Cubic BaSrLuAsO6 from first principles

BaSrLuAsO6 was built from Ba2LuBiO6 (R-3) by replacing Bi by As, then replacing 50% of the Ba by Sr in an ordered pattern.

The geometry is from r2SCAN (our DFT code, 500 eV cutoff) under symmetry constraints. Single-point runs followed with the hybrid HSE06 (our DFT code). Values from PBEsol (VASP) follow a separate relaxation.

Computing times, on virtual CPUs of a shared Intel Xeon server
Method | k-points | One run
r2SCAN (our DFT code) | 6×6×6 | 54 s on 1 CPU
PBEsol (VASP) | 6×6×6 | not given
mBEEF (VASP) | 6×6×6 | not given
r2SCAN (our DFT code, second run) | 6×6×6 | 1.7 min on 1 CPU
HSE06 (our DFT code) | 3×3×3 | 69 s on 1 CPU
DSH (VASP) | 3×3×3 | not given
HSE06+BSE (VASP) | 5×5×5 | not given
One run is the wall time to compute the 10-atom cell from scratch, at fixed geometry with those k-points, plus any analysis of its bands, orbitals and charges, which differs between methods. One run of DSH (VASP) leaves out the run for its permittivity. The time of a method with +BSE in its name includes its semilocal bands and screening, but not the run whose gap it borrows.

A static permittivity above about 25 can be sensitive to the pseudopotential for Ba. Programs then differ by 10 to 40%, and two that agree can share an error.

data_BaSrLuAsO6
_symmetry_space_group_name_H-M 'F-43m'
_symmetry_Int_Tables_number 216
_cell_length_a 8.054
_cell_length_b 8.054
_cell_length_c 8.054
_cell_angle_alpha 90
_cell_angle_beta 90
_cell_angle_gamma 90
loop_
_atom_site_label
_atom_site_fract_x
_atom_site_fract_y
_atom_site_fract_z
O1 0 0 0.2702
Sr1 0.25 0.25 0.75
Ba1 0.25 0.25 0.25
Lu1 0 0 0
As1 0 0 0.5

Property | r2SCAN | HSE06 | PBEsol
Band gap (eV) | 4.13 | 5.25 | 3.29
Formation energy (eV/atom) | −2.844 | n/a | −2.720
Volume per atom (Å³) | 13.06 | n/a | 13.01
Mean static permittivity | 22.3 | n/a | 25.1
Bulk modulus (GPa) | n/a | n/a | 159

In r2SCAN the gap is direct; the valence edge is mainly O p; the conduction edge is mainly As s, O p and O s. BLYP in our DFT code disagrees on the mean static permittivity, giving 33.9. The hybrid DSH in the program VASP disagrees on the band gap, giving 6.71 eV. Excitons were added by the Bethe-Salpeter equation (HSE06+BSE, in VASP), on PBEsol bands moved rigidly to the gap of HSE06. The equation's k-mesh and limited bands can put its refractive index 5% off, or 10% near the absorption edge. HSE06's gap is often 1 to 3 eV too narrow in a wide-gap crystal, and about 1 eV in a thin film, which puts the excitons too low by as much, and an index up to 15% too high. In HSE06+BSE, the mean refractive index at 589 nm is 2.09.

At 0 K, r2SCAN finds no imaginary vibration at the zone centre, though PBEsol finds a vibration that is very soft or unstable.